Relaxed structures: SnGe

In SnGe, one Ge atom in 12 (site 2 of 3) was replaced by P or As. All runs used one cell of 24 atoms, in which the atoms and the lattice relaxed.

P substituting for Ge (site 2 of 3) in SnGe (P3m1), 1 in 12, relaxed in PBEsol:
{"group": "P3m1", "cell": {"a": 8.668, "c": 10.604}, "sites": [["Ge", "1b", "1/3", "2/3", 0.9039], ["Ge", "1c", "2/3", "1/3", 0.501], ["Ge", "3d", 0.0003, 0.5002, 0.8397], ["Ge", "3d", 0.1668, 0.3336, 0.5109], ["Ge", "3d", 0.3293, 0.1646, 0.8991], ["P", "1a", 0, 0, 0.8402], ["Sn", "1a", 0, 0, 0.5959], ["Sn", "1b", "1/3", "2/3", 0.1547], ["Sn", "1c", "2/3", "1/3", 0.2509], ["Sn", "3d", 0.1658, 0.3316, 0.2625], ["Sn", "3d", 0.3287, 0.1643, 0.1488], ["Sn", "3d", 0.5012, 0.0024, 0.5901]]}

As substituting for Ge (site 2 of 3) in SnGe (P3m1), 1 in 12, relaxed in PBEsol:
{"group": "P3m1", "cell": {"a": 8.698, "c": 10.628}, "sites": [["As", "1a", 0, 0, 0.8422], ["Ge", "1b", "1/3", "2/3", 0.9046], ["Ge", "1c", "2/3", "1/3", 0.5048], ["Ge", "3d", 0.0002, 0.5001, 0.8388], ["Ge", "3d", 0.1671, 0.3342, 0.5084], ["Ge", "3d", 0.34, 0.17, 0.9017], ["Sn", "1a", 0, 0, 0.5902], ["Sn", "1b", "1/3", "2/3", 0.1542], ["Sn", "1c", "2/3", "1/3", 0.2562], ["Sn", "3d", 0.166, 0.3321, 0.2601], ["Sn", "3d", 0.3322, 0.1661, 0.1509], ["Sn", "3d", 0.5007, 0.0014, 0.5894]]}
